PbZrTe3 (R3m)

The starting structure is that of Bi2Te3 (R-3m), with Bi replaced by equal parts of Pb and Zr in one ordered arrangement.

rev-vdW-DF2: plane-wave DFT (VASP), gave the structure

Computing times, on virtual CPUs of a shared server
Method | k-points | One run
rev-vdW-DF2 (VASP) | 10×10×10 | 3.9 min on 8 CPUs
One run is the wall time to compute the 5-atom cell from scratch, at fixed geometry with those k-points, plus any analysis of its bands, orbitals and charges, which differs between methods.

The density of states is a broadened average over interpolated bands, and can be 20% or more from the value at the Fermi level itself.

Method | Formation energy (eV/atom) | Volume per atom (Å³) | Density of states at E_F (states/eV per atom)
rev-vdW-DF2 | −0.609 | 32.24 | 0.33

It has no band gap in rev-vdW-DF2, and the states at the Fermi level are mainly Zr d and Te p.

The crystal is trigonal (R3m). Its primitive cell in fractional coordinates:
a, b, c = 4.096, 4.096, 11.345 Å; α, β, γ = 100.4°, 100.4°, 60°
Zr 0.6007 0.6007 0.8021
Te 0.2158 0.2158 0.6475
Te 0.987 0.987 0.961
Te 0.792 0.792 0.3761
Pb 0.4044 0.4044 0.2133